Relaxed structures: HfMoN2

Biaxial strain was applied to HfMoN2 in the (0001) plane. Positive strain is tensile. The atoms and the rest of the lattice relaxed, so that the only stress is the imposed one.

HfMoN2 (P-6m2), -0.75% biaxial strain in the (0001) plane, relaxed in PBEsol (GPAW):
{"group": "P-6m2", "cell": {"a": 2.955, "c": 5.552}, "sites": [["Hf", "1d", "1/3", "2/3", 0.5], ["Mo", "1a", 0, 0, 0], ["N", "2i", "2/3", "1/3", 0.2347]]}

HfMoN2 (P-6m2), +0.75% biaxial strain in the (0001) plane, relaxed in PBEsol (GPAW):
{"group": "P-6m2", "cell": {"a": 3.0, "c": 5.48}, "sites": [["Hf", "1d", "1/3", "2/3", 0.5], ["Mo", "1a", 0, 0, 0], ["N", "2i", "2/3", "1/3", 0.2369]]}

HfMoN2 (P-6m2), +1.5% biaxial strain in the (0001) plane, relaxed in PBEsol (GPAW):
{"group": "P-6m2", "cell": {"a": 3.022, "c": 5.447}, "sites": [["Hf", "1d", "1/3", "2/3", 0.5], ["Mo", "1a", 0, 0, 0], ["N", "2i", "2/3", "1/3", 0.2378]]}

HfMoN2 (P-6m2), +1.5% biaxial strain in the (0001) plane, other dimensions held, relaxed in PBEsol (GPAW):
{"group": "P-6m2", "cell": {"a": 3.022, "c": 5.515}, "sites": [["Hf", "1d", "1/3", "2/3", 0.5], ["Mo", "1a", 0, 0, 0], ["N", "2i", "2/3", "1/3", 0.2368]]}
